Relaxed structures: AuCuSn2

Biaxial strain was applied to AuCuSn2 in the (100) plane. Positive strain is tensile. Indices refer to the conventional cell of the ordered crystal (Pnnm). On the hexagonal axes of the simpler crystal in which Cu and Au aren't told apart, (100) is of the type {0001}. The atoms and the rest of the lattice relaxed, so that the only stress is the imposed one.

AuCuSn2 (Pnnm), -1.5% biaxial strain in the (100) plane, relaxed in PBE (VASP):
{"group": "Pnnm", "cell": {"a": 5.392, "b": 7.3, "c": 4.323}, "sites": [["Au", "2d", 0, 0.5, 0.5], ["Cu", "2a", 0, 0, 0], ["Sn", "4g", 0.2319, 0.8424, 0.5]]}

AuCuSn2 (Pnnm), +1.5% biaxial strain in the (100) plane, relaxed in PBE (VASP):
{"group": "Pnnm", "cell": {"a": 5.281, "b": 7.522, "c": 4.455}, "sites": [["Au", "2d", 0, 0.5, 0.5], ["Cu", "2a", 0, 0, 0], ["Sn", "4g", 0.2322, 0.8416, 0.5]]}

AuCuSn2 (Pnnm), +3% biaxial strain in the (100) plane, relaxed in PBE (VASP):
{"group": "Pnnm", "cell": {"a": 5.241, "b": 7.633, "c": 4.521}, "sites": [["Au", "2d", 0, 0.5, 0.5], ["Cu", "2a", 0, 0, 0], ["Sn", "4g", 0.2321, 0.8413, 0.5]]}

AuCuSn2 (Pnnm), +3% biaxial strain in the (100) plane, other dimensions held, relaxed in PBE (VASP):
{"group": "Pnnm", "cell": {"a": 5.329, "b": 7.633, "c": 4.521}, "sites": [["Au", "2d", 0, 0.5, 0.5], ["Cu", "2a", 0, 0, 0], ["Sn", "4g", 0.2322, 0.8417, 0.5]]}
